Relaxed structures: Ba2LaRuO6

A uniaxial stress strained Ba2LaRuO6 along [1-100]. Positive strain is tensile. The atoms and the rest of the lattice relaxed, so that the only stress is the imposed one.

Ba2LaRuO6 (R-3), -1.6% uniaxial strain along [1-100], spin-polarized, relaxed in HSE06 (VASP):
{"group": "P-1", "cell": {"a": 5.985, "b": 5.988, "c": 6.01, "alpha": 60.84, "beta": 60.67, "gamma": 60.8}, "sites": [["Ba", "2i", 0.2502, 0.2526, 0.2541], ["La", "1a", 0, 0, 0], ["O", "2i", 0.2337, 0.7233, 0.3128], ["O", "2i", 0.2683, 0.6787, 0.7737], ["O", "2i", 0.3202, 0.2269, 0.7129], ["Ru", "1h", 0.5, 0.5, 0.5]]}

Ba2LaRuO6 (R-3), -1.6% uniaxial strain along [1-100], spin-polarized, relaxed in PBEsol (Quantum ESPRESSO):
{"group": "P-1", "cell": {"a": 5.977, "b": 5.982, "c": 6.009, "alpha": 60.82, "beta": 60.39, "gamma": 60.68}, "sites": [["Ba", "2i", 0.2482, 0.2527, 0.2544], ["La", "1a", 0, 0, 0], ["O", "2i", 0.2391, 0.7246, 0.3053], ["O", "2i", 0.2569, 0.6767, 0.7769], ["O", "2i", 0.3215, 0.2245, 0.7045], ["Ru", "1h", 0.5, 0.5, 0.5]]}

Ba2LaRuO6 (R-3), -1.6% uniaxial strain along [1-100], spin-polarized, relaxed in r2SCAN (VASP):
{"group": "P-1", "cell": {"a": 6.009, "b": 6.012, "c": 6.03, "alpha": 60.83, "beta": 60.65, "gamma": 60.79}, "sites": [["Ba", "2i", 0.2502, 0.2524, 0.2534], ["La", "1a", 0, 0, 0], ["O", "2i", 0.2337, 0.7239, 0.3115], ["O", "2i", 0.2672, 0.6795, 0.7742], ["O", "2i", 0.3194, 0.2265, 0.7136], ["Ru", "1h", 0.5, 0.5, 0.5]]}

Ba2LaRuO6 (R-3), -0.8% uniaxial strain along [1-100], spin-polarized, relaxed in HSE06 (VASP):
{"group": "P-1", "cell": {"a": 6.006, "b": 6.007, "c": 6.044, "alpha": 89.78, "beta": 60.23, "gamma": 60.01}, "sites": [["Ba", "2i", 0.496, 0.7518, 0.2564], ["La", "1a", 0, 0, 0], ["O", "2i", 0.0022, 0.7552, 0.6961], ["O", "2i", 0.052, 0.6723, 0.2208], ["O", "2i", 0.4536, 0.2483, 0.3043], ["Ru", "1g", 0, 0.5, 0.5]]}

Ba2LaRuO6 (R-3), -0.8% uniaxial strain along [1-100], spin-polarized, relaxed in PBEsol (Quantum ESPRESSO):
{"group": "P-1", "cell": {"a": 5.981, "b": 5.983, "c": 6.027, "alpha": 60.44, "beta": 60.73, "gamma": 60.21}, "sites": [["Ba", "2i", 0.2485, 0.2484, 0.257], ["La", "1a", 0, 0, 0], ["O", "2i", 0.2404, 0.3044, 0.6983], ["O", "2i", 0.2491, 0.7633, 0.6917], ["O", "2i", 0.3292, 0.7255, 0.2179], ["Ru", "1h", 0.5, 0.5, 0.5]]}

Ba2LaRuO6 (R-3), -0.8% uniaxial strain along [1-100], spin-polarized, relaxed in r2SCAN (VASP):
{"group": "P-1", "cell": {"a": 6.023, "b": 6.024, "c": 6.062, "alpha": 60.62, "beta": 60.28, "gamma": 60.11}, "sites": [["Ba", "2i", 0.248, 0.2488, 0.256], ["La", "1a", 0, 0, 0], ["O", "2i", 0.2396, 0.75, 0.3056], ["O", "2i", 0.2727, 0.6731, 0.7798], ["O", "2i", 0.3029, 0.2423, 0.6987], ["Ru", "1h", 0.5, 0.5, 0.5]]}

Ba2LaRuO6 (R-3), +0.8% uniaxial strain along [1-100], spin-polarized, relaxed in HSE06 (VASP):
{"group": "P-1", "cell": {"a": 5.993, "b": 5.997, "c": 6.046, "alpha": 60.58, "beta": 60.77, "gamma": 60.1}, "sites": [["Ba", "2i", 0.2486, 0.2482, 0.2578], ["La", "1a", 0, 0, 0], ["O", "2i", 0.2445, 0.3019, 0.6999], ["O", "2i", 0.2489, 0.7631, 0.6904], ["O", "2i", 0.3275, 0.721, 0.2213], ["Ru", "1h", 0.5, 0.5, 0.5]]}

Ba2LaRuO6 (R-3), +0.8% uniaxial strain along [1-100], spin-polarized, relaxed in PBEsol (Quantum ESPRESSO):
{"group": "P-1", "cell": {"a": 5.974, "b": 5.974, "c": 6.034, "alpha": 60.66, "beta": 60.92, "gamma": 60.15}, "sites": [["Ba", "2i", 0.2488, 0.2479, 0.2582], ["La", "1a", 0, 0, 0], ["O", "2i", 0.2426, 0.3021, 0.6986], ["O", "2i", 0.2465, 0.7655, 0.6896], ["O", "2i", 0.3296, 0.7215, 0.2179], ["Ru", "1h", 0.5, 0.5, 0.5]]}

Ba2LaRuO6 (R-3), +0.8% uniaxial strain along [1-100], spin-polarized, relaxed in r2SCAN (VASP):
{"group": "P-1", "cell": {"a": 6.014, "b": 6.015, "c": 6.064, "alpha": 60.62, "beta": 60.84, "gamma": 60.14}, "sites": [["Ba", "2i", 0.2491, 0.2482, 0.257], ["La", "1a", 0, 0, 0], ["O", "2i", 0.2435, 0.3017, 0.7012], ["O", "2i", 0.249, 0.764, 0.6908], ["O", "2i", 0.3266, 0.7218, 0.2206], ["Ru", "1h", 0.5, 0.5, 0.5]]}

Ba2LaRuO6 (R-3), +1.6% uniaxial strain along [1-100], spin-polarized, relaxed in HSE06 (VASP):
{"group": "P-1", "cell": {"a": 5.978, "b": 5.98, "c": 6.06, "alpha": 60.97, "beta": 61.1, "gamma": 60.09}, "sites": [["Ba", "2i", 0.249, 0.247, 0.2605], ["La", "1a", 0, 0, 0], ["O", "2i", 0.2459, 0.3006, 0.6996], ["O", "2i", 0.2475, 0.7656, 0.6881], ["O", "2i", 0.3272, 0.7179, 0.222], ["Ru", "1h", 0.5, 0.5, 0.5]]}

Ba2LaRuO6 (R-3), +1.6% uniaxial strain along [1-100], spin-polarized, relaxed in PBEsol (Quantum ESPRESSO):
{"group": "P-1", "cell": {"a": 5.956, "b": 5.957, "c": 6.048, "alpha": 61.26, "beta": 61.06, "gamma": 60.16}, "sites": [["Ba", "2i", 0.2467, 0.2494, 0.2606], ["La", "1a", 0, 0, 0], ["O", "2i", 0.2319, 0.7542, 0.3128], ["O", "2i", 0.281, 0.6704, 0.7816], ["O", "2i", 0.3015, 0.2432, 0.6984], ["Ru", "1h", 0.5, 0.5, 0.5]]}

Ba2LaRuO6 (R-3), +1.6% uniaxial strain along [1-100], spin-polarized, relaxed in r2SCAN (VASP):
{"group": "P-1", "cell": {"a": 5.999, "b": 5.999, "c": 6.078, "alpha": 61.18, "beta": 61.01, "gamma": 60.12}, "sites": [["Ba", "2i", 0.2471, 0.2495, 0.2593], ["La", "1a", 0, 0, 0], ["O", "2i", 0.2333, 0.7528, 0.3117], ["O", "2i", 0.2818, 0.6735, 0.7788], ["O", "2i", 0.3, 0.2451, 0.7011], ["Ru", "1h", 0.5, 0.5, 0.5]]}

Ba2LaRuO6 (R-3), +1.6% uniaxial strain along [1-100], other dimensions held, spin-polarized, relaxed in HSE06 (VASP):
{"group": "P-1", "cell": {"a": 6.012, "b": 6.012, "c": 6.036, "alpha": 61.19, "beta": 61.19, "gamma": 60.52}, "sites": [["Ba", "2i", 0.2508, 0.2509, 0.2572], ["La", "1a", 0, 0, 0], ["O", "2i", 0.2394, 0.308, 0.7113], ["O", "2i", 0.2609, 0.7697, 0.6832], ["O", "2i", 0.323, 0.7153, 0.2255], ["Ru", "1h", 0.5, 0.5, 0.5]]}

Ba2LaRuO6 (R-3), +1.6% uniaxial strain along [1-100], other dimensions held, spin-polarized, relaxed in PBEsol (Quantum ESPRESSO):
{"group": "P-1", "cell": {"a": 5.988, "b": 5.988, "c": 6.013, "alpha": 61.42, "beta": 61.42, "gamma": 60.75}, "sites": [["Ba", "2i", 0.2514, 0.2514, 0.2571], ["La", "1a", 0, 0, 0], ["O", "2i", 0.2351, 0.3108, 0.7128], ["O", "2i", 0.2622, 0.7738, 0.6806], ["O", "2i", 0.3245, 0.7154, 0.2225], ["Ru", "1h", 0.5, 0.5, 0.5]]}

Ba2LaRuO6 (R-3), +1.6% uniaxial strain along [1-100], other dimensions held, spin-polarized, relaxed in r2SCAN (VASP):
{"group": "P-1", "cell": {"a": 6.031, "b": 6.031, "c": 6.055, "alpha": 61.24, "beta": 61.24, "gamma": 60.58}, "sites": [["Ba", "2i", 0.2509, 0.2508, 0.2564], ["La", "1a", 0, 0, 0], ["O", "2i", 0.2382, 0.3078, 0.7132], ["O", "2i", 0.261, 0.771, 0.6832], ["O", "2i", 0.3221, 0.7157, 0.225], ["Ru", "1h", 0.5, 0.5, 0.5]]}
